Ag3Al2GaS6 (P31m)

Ag3Al2GaS6 was modelled from AgAlS2 (P3m1) by replacing 33.3% of the Al by Ga in an ordered pattern.

Method
VASP relaxed the cell in HSE06, with PBE PAW potentials (Al, S, Ga_d, Ag), a 450 eV cutoff, Gaussian smearing of 0.02 eV, 25% exact exchange screened at 0.2 1/Å, and energies, forces and stresses corrected to twice the k-points along each axis by r2SCAN's change. A copy was also relaxed with r2SCAN (VASP).

Computing times, on virtual CPUs of a shared Intel Xeon server
Method | k-points | One run
HSE06 (VASP) | 2×2×2 | 6.2 min on 1 CPU
r2SCAN (VASP) | 5×5×4 | 4.7 min on 1 CPU
TPSS (VASP) | 5×5×4 | 3.5 min on 2 CPUs
CAM-B3LYP (VASP) | 3×3×3 | 8.4 min on 16 CPUs
One run is the wall time to compute the 12-atom cell from scratch, at fixed geometry with those k-points, plus any analysis of its bands, orbitals and charges, which differs between methods. Semilocal runs correct the energies, forces and stresses of HSE06 (VASP) and CAM-B3LYP (VASP) for a coarse k-mesh, and a single run's time leaves them out.

The formation energy's elemental references include the S8 molecule. The HSE06 k-mesh is coarse, which can put its gap about 0.1 eV off. A review of the runs doubts the band gap and volume per atom from TPSS (VASP), as this method may have relaxed the cell to another structure than the given one.

Properties
Property | HSE06 | r2SCAN
Band gap (eV) | 2.47 | 1.88
Formation energy (eV/atom) | −0.697 | −0.728
Volume per atom (Å³) | 18.53 | 18.49
Bulk modulus (GPa) | 79 | 80

In HSE06 the gap is indirect. CAM-B3LYP typically makes a semiconductor's gap 2.5 eV too wide. The hybrid CAM-B3LYP in the program VASP disagrees on the band gap, giving 5.16 eV. vdW-DF3-opt2 typically makes a semiconductor's gap 1.2 eV too narrow. VdW-DF3-opt2 in the program Quantum ESPRESSO disagrees on the band gap, giving 1.26 eV.

Stability
At 0 K, PBEsol in the program GPAW finds no imaginary vibration at the zone centre, though PBEsol in the program VASP finds a vibration that is very soft or unstable.

Structure
The crystal is trigonal (P31m). Its primitive cell in fractional coordinates:
a, b, c = 6.122, 6.122, 6.851 Å; α, β, γ = 90°, 90°, 120°
Ga 0.3333 0 0.4738
Al 0.6667 0.6667 0.4585
Al 0 0.3333 0.4585
S 0.994 0 0.644
S 0.3333 0.6607 0.644
S 0.6727 0.3393 0.644
S 0.9964 0.6631 0.2578
S 0.3333 0.3369 0.2578
S 0.6702 0 0.2578
Ag 0.9945 0 0.9996
Ag 0.3333 0.6612 0.9996
Ag 0.6721 0.3388 0.9996